Relaxed structures: Ta2MoGe2Si4

In Ta2MoGe2Si4 at 6 GPa, every Ta atom was replaced by V, Zr or Nb. Each began in the structure of Ta2MoGe2Si4, and the atoms and the lattice relaxed at 6 GPa within its symmetry.

Ta2MoGe2Si4 (C2), at 6 GPa, relaxed in rVV10 (VASP):
{"group": "C2", "cell": {"a": 4.782, "b": 8.375, "c": 6.625, "beta": 90.11}, "sites": [["Ge", "4c", 0.2446, 0.9202, 0.3328], ["Mo", "2a", 0, 0.5019, 0], ["Si", "2a", 0, 0.1598, 0], ["Si", "2a", 0, 0.8378, 0], ["Si", "4c", 0.2418, 0.0823, 0.6753], ["Ta", "4c", 0.2498, 0.7478, 0.6682]]}

Ta2MoGe2Si4 (C2), at 6 GPa, relaxed in N12 (VASP):
{"group": "C2", "cell": {"a": 4.703, "b": 8.229, "c": 6.527, "beta": 90.1}, "sites": [["Ge", "4c", 0.2447, 0.9203, 0.3324], ["Mo", "2a", 0, 0.5015, 0], ["Si", "2a", 0, 0.1613, 0], ["Si", "2a", 0, 0.8373, 0], ["Si", "4c", 0.242, 0.0813, 0.6737], ["Ta", "4c", 0.2497, 0.7484, 0.6667]]}

Ta2MoGe2Si4 (C2), at 6 GPa, relaxed in LAK (VASP):
{"group": "C2", "cell": {"a": 4.749, "b": 8.326, "c": 6.582, "beta": 90.11}, "sites": [["Ge", "4c", 0.244, 0.9208, 0.3328], ["Mo", "2a", 0, 0.5023, 0], ["Si", "2a", 0, 0.1591, 0], ["Si", "2a", 0, 0.8389, 0], ["Si", "4c", 0.2399, 0.081, 0.6746], ["Ta", "4c", 0.2496, 0.7481, 0.6676]]}

V2MoGe2Si4 (C2), at 6 GPa, relaxed in r2SCAN (VASP):
{"group": "C2", "cell": {"a": 4.594, "b": 7.956, "c": 6.404, "beta": 90.18}, "sites": [["Ge", "4c", 0.2433, 0.9169, 0.3392], ["Mo", "2a", 0, 0.5015, 0], ["Si", "2a", 0, 0.164, 0], ["Si", "2a", 0, 0.8346, 0], ["Si", "4c", 0.2392, 0.0853, 0.6679], ["V", "4c", 0.2499, 0.7477, 0.6696]]}

V2MoGe2Si4 (C2), at 6 GPa, relaxed in PBEsol (GPAW):
{"group": "C2", "cell": {"a": 4.587, "b": 7.945, "c": 6.405, "beta": 90.12}, "sites": [["Ge", "4c", 0.2443, 0.9168, 0.339], ["Mo", "2a", 0, 0.5012, 0], ["Si", "2a", 0, 0.1644, 0], ["Si", "2a", 0, 0.8341, 0], ["Si", "4c", 0.2405, 0.0855, 0.6683], ["V", "4c", 0.2499, 0.7477, 0.6694]]}

Zr2MoGe2Si4 (C2), at 6 GPa, relaxed in r2SCAN (VASP):
{"group": "C2", "cell": {"a": 4.855, "b": 8.483, "c": 6.708, "beta": 90.07}, "sites": [["Ge", "4c", 0.2391, 0.9213, 0.3259], ["Mo", "2a", 0, 0.5019, 0], ["Si", "2a", 0, 0.1636, 0], ["Si", "2a", 0, 0.835, 0], ["Si", "4c", 0.2353, 0.0801, 0.6825], ["Zr", "4c", 0.2495, 0.7484, 0.666]]}

Zr2MoGe2Si4 (C2), at 6 GPa, relaxed in PBEsol (GPAW):
{"group": "C2", "cell": {"a": 4.826, "b": 8.413, "c": 6.688, "beta": 90.06}, "sites": [["Ge", "4c", 0.2414, 0.9208, 0.3269], ["Mo", "2a", 0, 0.5015, 0], ["Si", "2a", 0, 0.1645, 0], ["Si", "2a", 0, 0.8341, 0], ["Si", "4c", 0.2376, 0.0806, 0.681], ["Zr", "4c", 0.2494, 0.7486, 0.6658]]}

Nb2MoGe2Si4 (C2), at 6 GPa, relaxed in r2SCAN (VASP):
{"group": "C2", "cell": {"a": 4.727, "b": 8.261, "c": 6.557, "beta": 90.12}, "sites": [["Ge", "4c", 0.2435, 0.9202, 0.3326], ["Mo", "2a", 0, 0.5019, 0], ["Nb", "4c", 0.2499, 0.7484, 0.6681], ["Si", "2a", 0, 0.1605, 0], ["Si", "2a", 0, 0.8377, 0], ["Si", "4c", 0.2405, 0.0813, 0.674]]}

Nb2MoGe2Si4 (C2), at 6 GPa, relaxed in PBEsol (GPAW):
{"group": "C2", "cell": {"a": 4.709, "b": 8.216, "c": 6.551, "beta": 90.08}, "sites": [["Ge", "4c", 0.2446, 0.9198, 0.3327], ["Mo", "2a", 0, 0.5017, 0], ["Nb", "4c", 0.2498, 0.7484, 0.6679], ["Si", "2a", 0, 0.1614, 0], ["Si", "2a", 0, 0.8368, 0], ["Si", "4c", 0.2417, 0.0819, 0.6739]]}

Nb2MoGe2Si4 (C2), at 6 GPa, relaxed in rVV10 (VASP):
{"group": "C2", "cell": {"a": 4.791, "b": 8.371, "c": 6.638, "beta": 90.11}, "sites": [["Ge", "4c", 0.2441, 0.9198, 0.3331], ["Mo", "2a", 0, 0.5019, 0], ["Nb", "4c", 0.25, 0.7479, 0.6693], ["Si", "2a", 0, 0.1598, 0], ["Si", "2a", 0, 0.8376, 0], ["Si", "4c", 0.2414, 0.0826, 0.6755]]}

Nb2MoGe2Si4 (C2), at 6 GPa, relaxed in N12 (VASP):
{"group": "C2", "cell": {"a": 4.708, "b": 8.223, "c": 6.538, "beta": 90.11}, "sites": [["Ge", "4c", 0.2443, 0.92, 0.3325], ["Mo", "2a", 0, 0.5014, 0], ["Nb", "4c", 0.2498, 0.7484, 0.6676], ["Si", "2a", 0, 0.1616, 0], ["Si", "2a", 0, 0.8369, 0], ["Si", "4c", 0.2418, 0.0816, 0.6739]]}

Nb2MoGe2Si4 (C2), at 6 GPa, relaxed in LAK (VASP):
{"group": "C2", "cell": {"a": 4.767, "b": 8.34, "c": 6.603, "beta": 90.12}, "sites": [["Ge", "4c", 0.2436, 0.9206, 0.3327], ["Mo", "2a", 0, 0.5023, 0], ["Nb", "4c", 0.2497, 0.7483, 0.6686], ["Si", "2a", 0, 0.159, 0], ["Si", "2a", 0, 0.8387, 0], ["Si", "4c", 0.2395, 0.0811, 0.6753]]}
